Relaxed structures: Rb2PdTe2

Films of Rb2PdTe2 with (100) faces were cut to different thicknesses. Each has the bulk's composition, and bare surfaces. Indices refer to the conventional cell of the ordered crystal (Immm). The in-plane lattice was held at the bulk's, and all atoms relaxed.

Rb2PdTe2 (Immm), relaxed in LDA (GPAW):
{"group": "Immm", "cell": {"a": 3.965, "b": 7.834, "c": 10.427}, "sites": [["Pd", "2a", 0, 0, 0], ["Rb", "4j", 0, 0.5, 0.1988], ["Te", "4h", 0, 0.2832, 0.5]]}

The (100) surface of Rb2PdTe2 (Immm), 4.0 Å film, relaxed in LDA (GPAW):
10
Lattice="7.8337 0 0 0 10.4273 0 0 0 14.9906" pbc="T T F"
Rb 0 2.643 6.108
Rb 0 7.785 6.108
Pd 3.917 5.214 6.937
Te 2.281 0 7.052
Te 5.553 0 7.052
Te 1.636 5.214 7.939
Te 6.198 5.214 7.939
Pd 0 0 8.053
Rb 3.917 2.571 8.883
Rb 3.917 7.856 8.883

The (100) surface of Rb2PdTe2 (Immm), 6.0 Å film, relaxed in LDA (GPAW):
15
Lattice="7.8337 0 0 0 10.4273 0 0 0 16.9812" pbc="T T F"
Rb 0 3.069 6.29
Rb 0 7.359 6.29
Te 1.545 0 6.422
Te 6.288 0 6.422
Pd 3.917 5.214 7.055
Pd 0 0 8.491
Rb 3.917 2.045 8.491
Te 1.849 5.214 8.491
Te 5.985 5.214 8.491
Rb 3.917 8.382 8.491
Pd 3.917 5.214 9.926
Te 1.545 0 10.559
Te 6.288 0 10.559
Rb 0 3.069 10.691
Rb 0 7.359 10.691

The (100) surface of Rb2PdTe2 (Immm), 8.0 Å film, relaxed in LDA (GPAW):
20
Lattice="7.8337 0 0 0 10.4273 0 0 0 18.9718" pbc="T T F"
Rb 0 3.076 6.143
Rb 0 7.351 6.143
Te 1.457 0 6.856
Te 6.376 0 6.856
Pd 3.917 5.214 7.045
Te 1.786 5.214 8.293
Te 6.047 5.214 8.293
Rb 3.917 2.199 8.431
Rb 3.917 8.229 8.431
Pd 0 0 8.983
Pd 3.917 5.214 9.989
Rb 0 3.015 10.541
Rb 0 7.412 10.541
Te 2.13 0 10.679
Te 5.703 0 10.679
Pd 0 0 11.927
Te 2.46 5.214 12.116
Te 5.374 5.214 12.116
Rb 3.917 2.137 12.828
Rb 3.917 8.29 12.828
